Computed properties of CuPtF6 (P-31c)

CuPtF6 was modelled from ZnIrF6 (P-31c) by replacing Ir by Pt, then replacing Zn by Cu.

How was it computed?
Structure relaxed by r2SCAN in our DFT code. Relaxed separately: PBEsol (our DFT code) and the machine-learned potential SevenNet-0.

Computing times, on virtual CPUs of a shared AMD EPYC server
Method | k-points | One run
r2SCAN (our DFT code) | 8×8×4 | 91 s on 2 CPUs
PBEsol (our DFT code) | 8×8×4 | 79 s on 1 CPU
r2SCAN (our DFT code, second run) | 8×8×4 | 92 s on 4 CPUs
HSE06 (VASP) | 4×4×2 | not given
SevenNet-0 | n/a | under 1 s on 1 CPU
One run is the wall time to compute the 16-atom cell from scratch, at fixed geometry with those k-points, plus any analysis of its bands, orbitals and charges, which differs between methods.

r2SCAN tends to overstate a metal's moments. r2SCAN often misses the gap of magnetic compounds like this one. Bulk CuPtF6 was computed with parallel spins. At its relaxed geometry under PBEsol, one antiparallel start ends within 15 meV per magnetic atom, so the true order is left open.

What does the calculation predict?
Method | Formation energy (eV/atom) | Spin moment per atom (μB) | Volume per atom (Å³) | Bulk modulus (GPa)
r2SCAN | −1.625 | 0.12 | 11.90 | n/a
PBEsol | −1.386 | 0.12 | 11.96 | n/a
SevenNet-0 | −1.360 | n/a | 12.76 | 36

It has no band gap in r2SCAN, and the states at the Fermi level are mainly Cu d and F p. The hybrid HSE06 in our DFT code has no result, as its electronic state failed the program's own checks.

What has been measured?
A sample of this composition has been made, with a cell that fits P-1 (Müller, 1988).

What is known of its stability?
At 0 K, PBEsol finds it unstable, with imaginary vibration at the zone centre (down to 60i cm⁻¹).

Where are the atoms?
data_CuPtF6
_symmetry_space_group_name_H-M 'P-31c'
_symmetry_Int_Tables_number 163
_cell_length_a 4.872
_cell_length_b 4.872
_cell_length_c 9.259
_cell_angle_alpha 90
_cell_angle_beta 90
_cell_angle_gamma 120
loop_
_atom_site_label
_atom_site_fract_x
_atom_site_fract_y
_atom_site_fract_z
F1 0.0099 0.3306 0.1233
Cu1 0.3333 0.6667 0.25
Pt1 0 0 0